Relaxed structures: Ba4Ta2O9

In Ba4Ta2O9, every Ba atom was replaced by Mg or Ca. Each began in the structure of Ba4Ta2O9, and the atoms and the lattice relaxed within its symmetry.

Mg4Ta2O9 (P63/m), unstable to distortion according to a learned potential, relaxed in PBEsol:
{"group": "P6_3/m", "cell": {"a": 5.224, "c": 14.077}, "sites": [["Mg", "2a", 0, 0, 0.25], ["Mg", "2b", 0, 0, 0], ["Mg", "4f", "1/3", "2/3", 0.1493], ["O", "6h", 0.017, 0.6243, 0.75], ["O", "12i", 0.014, 0.3269, 0.5901], ["Ta", "4f", "1/3", "2/3", 0.641]]}

Mg4Ta2O9 (P63/m), unstable to distortion according to a learned potential, relaxed in r2SCAN+D3(BJ)-ATM:
{"group": "P6_3/m", "cell": {"a": 5.211, "c": 14.008}, "sites": [["Mg", "2a", 0, 0, 0.25], ["Mg", "2b", 0, 0, 0], ["Mg", "4f", "1/3", "2/3", 0.1497], ["O", "6h", 0.0166, 0.6251, 0.75], ["O", "12i", 0.0125, 0.3268, 0.5897], ["Ta", "4f", "1/3", "2/3", 0.6402]]}

Ca4Ta2O9 (P63/m), relaxed in PBEsol:
{"group": "P6_3/m", "cell": {"a": 5.628, "c": 14.991}, "sites": [["Ca", "2a", 0, 0, 0.25], ["Ca", "2b", 0, 0, 0], ["Ca", "4f", "1/3", "2/3", 0.1428], ["O", "6h", 0.0317, 0.6049, 0.75], ["O", "12i", 0.055, 0.3421, 0.598], ["Ta", "4f", "1/3", "2/3", 0.6501]]}

Ca4Ta2O9 (P63/m), relaxed in r2SCAN+D3(BJ)-ATM:
{"group": "P6_3/m", "cell": {"a": 5.644, "c": 14.944}, "sites": [["Ca", "2a", 0, 0, 0.25], ["Ca", "2b", 0, 0, 0], ["Ca", "4f", "1/3", "2/3", 0.142], ["O", "6h", 0.0325, 0.6047, 0.75], ["O", "12i", 0.0566, 0.3433, 0.5976], ["Ta", "4f", "1/3", "2/3", 0.6496]]}
